Relaxed structures: Fe5Ni

In Fe5Ni, every Ni atom was replaced by Mn, Co, Pd or Pt. Each began in the structure of Fe5Ni, and the atoms and the lattice relaxed within its symmetry.

Fe5Co (P-3m1), spin-polarized, relaxed in PBE (VASP):
{"group": "P-3m1", "cell": {"a": 2.487, "c": 12.272}, "sites": [["Co", "1a", 0, 0, 0], ["Fe", "1b", 0, 0, 0.5], ["Fe", "2d", "1/3", "2/3", 0.1671], ["Fe", "2d", "1/3", "2/3", 0.6612]]}

Fe5Pd (P-3m1), spin-polarized, relaxed in PBE (VASP):
{"group": "P-3m1", "cell": {"a": 2.673, "c": 12.334}, "sites": [["Fe", "1b", 0, 0, 0.5], ["Fe", "2d", "1/3", "2/3", 0.1774], ["Fe", "2d", "1/3", "2/3", 0.6593], ["Pd", "1a", 0, 0, 0]]}

Fe5Pt (P-3m1), spin-polarized, relaxed in PBE (VASP):
{"group": "P-3m1", "cell": {"a": 2.683, "c": 12.344}, "sites": [["Fe", "1b", 0, 0, 0.5], ["Fe", "2d", "1/3", "2/3", 0.1788], ["Fe", "2d", "1/3", "2/3", 0.6588], ["Pt", "1a", 0, 0, 0]]}
